Relaxed structures: Pd

One point defect at a time was put into pure Pd: Pd vacancy; Pd interstitial; N interstitial. The perfect cell has 27 atoms. Its lattice was held, and the atoms relaxed.

A neutral Pd vacancy in Pd (Fm-3m), 27-atom cell, relaxed in r2SCAN:
{"group": "Fm-3m", "cell": {"a": 11.725}, "sites": [["Pd", "24e", 0, 0, 0.333], ["Pd", "32f", 0.1666, 0.1666, 0.3334], ["Pd", "48h", 0, 0.164, 0.164]]}

A neutral Pd interstitial in Pd (Fm-3m), 27-atom cell, relaxed in r2SCAN:
{"group": "Fm-3m", "cell": {"a": 11.725}, "sites": [["Pd", "4a", 0, 0, 0], ["Pd", "4b", 0, 0, 0.5], ["Pd", "24e", 0, 0, 0.3017], ["Pd", "32f", 0.1657, 0.1657, 0.3343], ["Pd", "48h", 0, 0.1679, 0.1679]]}

A neutral N interstitial in Pd (Fm-3m), 27-atom cell, relaxed in r2SCAN:
{"group": "Fm-3m", "cell": {"a": 11.725}, "sites": [["N", "4b", 0, 0, 0.5], ["Pd", "4a", 0, 0, 0], ["Pd", "24e", 0, 0, 0.3287], ["Pd", "32f", 0.1679, 0.1679, 0.3321], ["Pd", "48h", 0, 0.1666, 0.1666]]}
